Relaxed structures: LaFeGe3

Films of LaFeGe3 with (100) faces were cut to different thicknesses. Each has the bulk's composition, and bare surfaces. The in-plane lattice was held at the bulk's, and all atoms relaxed.

The (100) surface of LaFeGe3 (I4mm), 4.3 Å film, spin-polarized, relaxed in PBEsol (GPAW):
10
Lattice="9.893 0 0 0 4.3063 0 0 0 15.1532" pbc="T T F"
Ge 1.624 0 6.427
Ge 6.665 0 6.369
Ge 5.144 2.153 6.402
Fe 2.742 2.153 6.633
La 9.114 2.153 6.659
La 4.168 0 8.494
Fe 7.688 0 8.52
Ge 6.57 2.153 8.726
Ge 0.197 0 8.751
Ge 1.719 2.153 8.784

The (100) surface of LaFeGe3 (I4mm), 6.5 Å film, spin-polarized, relaxed in PBEsol (GPAW):
15
Lattice="9.893 0 0 0 4.3063 0 0 0 17.3063" pbc="T T F"
Ge 1.721 0 6.446
Ge 5.116 2.153 6.4
Ge 6.692 0 6.454
Fe 2.747 2.153 6.583
La 9.127 2.153 6.619
La 4.24 0 8.653
Fe 7.592 0 8.653
Ge 9.874 0 8.653
Ge 1.679 2.153 8.653
Ge 6.62 2.153 8.653
Fe 2.747 2.153 10.723
La 9.127 2.153 10.687
Ge 1.721 0 10.861
Ge 6.692 0 10.852
Ge 5.116 2.153 10.907

The (100) surface of LaFeGe3 (I4mm), 8.6 Å film, spin-polarized, relaxed in PBEsol (GPAW):
20
Lattice="9.893 0 0 0 4.3063 0 0 0 19.4595" pbc="T T F"
Ge 6.695 0 6.436
Ge 5.11 2.153 6.42
Ge 1.705 0 6.494
Fe 2.751 2.153 6.584
La 9.133 2.153 6.635
La 4.28 0 8.646
Fe 7.588 0 8.647
Ge 9.857 0 8.637
Ge 1.744 2.153 8.68
Ge 6.662 2.153 8.658
Ge 1.716 0 10.802
Ge 6.691 0 10.78
Fe 2.641 2.153 10.812
Ge 4.911 2.153 10.822
La 9.226 2.153 10.814
La 4.186 0 12.824
Fe 7.698 0 12.875
Ge 0.163 0 13.04
Ge 1.749 2.153 13.023
Ge 6.651 2.153 12.965
